Crystal record: Mn2FeInN (P4/mmm)

The starting structure is a calculated one from the Alexandria database (agm001636032).

Structure relaxed by PBEsol in the program VASP. Relaxed separately: the machine-learned potential SevenNet-l3i5.

Computing times, on virtual CPUs of a shared Intel Xeon server
Method | k-points | One run
PBEsol (VASP) | 10×10×10 | not given
HLE17 (VASP) | 10×10×10 | not given
SCAN (VASP) | 10×10×10 | not given
RPA@PBEsol (VASP) | n/a | not given
SevenNet-l3i5 | n/a | under 1 s on 1 CPU
PBEsol+DMFT (w2dynamics) | 16×16×16 | 14 min on 8 CPUs
One run is the wall time to compute the 5-atom cell from scratch, at fixed geometry with those k-points, plus any analysis of its bands, orbitals and charges, which differs between methods. The RPA's time for a cell covers about twenty starts of its program, on the primitive cell and several k-meshes, which count as one run. DMFT's k-points and times are for primitive cells, which can have fewer atoms, and one run covers its bands and all the iterations of its loop.

The formation energy's elemental references include antiferromagnetic fcc Mn. The anisotropy is the energy with the spins across an axis, as a mean over such directions, less that with them along it. Here that axis is the crystal's main axis of symmetry. It is the spin-orbit part alone, with no dipolar or shape energy, for a perfectly ordered crystal at 0 K, from the magnetic force theorem on a finer k-mesh than the one listed (in the first method, 17×17×17). In tests on 17 metals, PBEsol gave the measured sign for 16, but came within a factor of two for only 10. Bulk Mn2FeInN was computed with parallel spins. At its relaxed geometry under PBEsol, one antiparallel start ends within 15 meV per magnetic atom, so the true order is left open.

The crystal is tetragonal (P4/mmm). Its primitive cell in extended XYZ format, in Å:
5
Lattice="3.8037 0 0 0 3.8037 0 0 0 3.8588" pbc="T T T"
N 0 0 1.929
Mn 0 1.902 1.929
Mn 1.902 0 1.929
Fe 0 0 0
In 1.902 1.902 0

At 0 K, SevenNet-l3i5 finds it unstable, with imaginary vibration in a supercell of 40 atoms (down to 89i cm⁻¹). The RPA's numerical error is about 5 meV per atom in a crystal with a clear gap and 15 in one without (40 in a magnetic metal), or at times three times that, so it doesn't resolve smaller differences. Its formation energies count from magnetic elements whose own energies can be 0.1 to 0.2 eV per atom off. In RPA@PBEsol (VASP), at the PBEsol geometry and so with some strain energy, this crystal's formation energy from the elements is −0.080 eV/atom.

Property | Method and value
Formation energy (eV/atom) | PBEsol gives −0.222, SevenNet-l3i5 gives −0.176
Spin moment per atom (μB) | PBEsol gives 0.71
Volume per atom (Å³) | PBEsol gives 11.17, SevenNet-l3i5 gives 11.64
Magnetocrystalline anisotropy (positive for an easy axis), in meV/atom | PBEsol gives 0.058

It has no band gap in PBEsol, and the states at the Fermi level are mainly Mn d and Fe d. In GPAW, PBEsol gives a formation energy of −0.176 eV/atom. SCAN in the program VASP disagrees on the spin moment per atom, giving 1.78 μB. HLE17 in the program VASP disagrees on the spin moment per atom, giving 1.68 μB. The hybrid HSE06 in the program VASP has no result, as it failed a test of convergence. Dynamical mean-field theory (PBEsol+DMFT in w2dynamics; U = 7.2 eV and J = 0.82 eV on Fe d; U = 6.8 eV and J = 0.76 eV on Mn d; a static U of 6 eV on N p) describes the paramagnet at 600 K. Such results depend on U and J, and some true Mott insulators stay metals. The paramagnet is a bad metal, in which d electrons of Mn scatter too strongly to form quasiparticles, so it has no mass enhancement. It has unscreened d moments of up to 1.9 μB.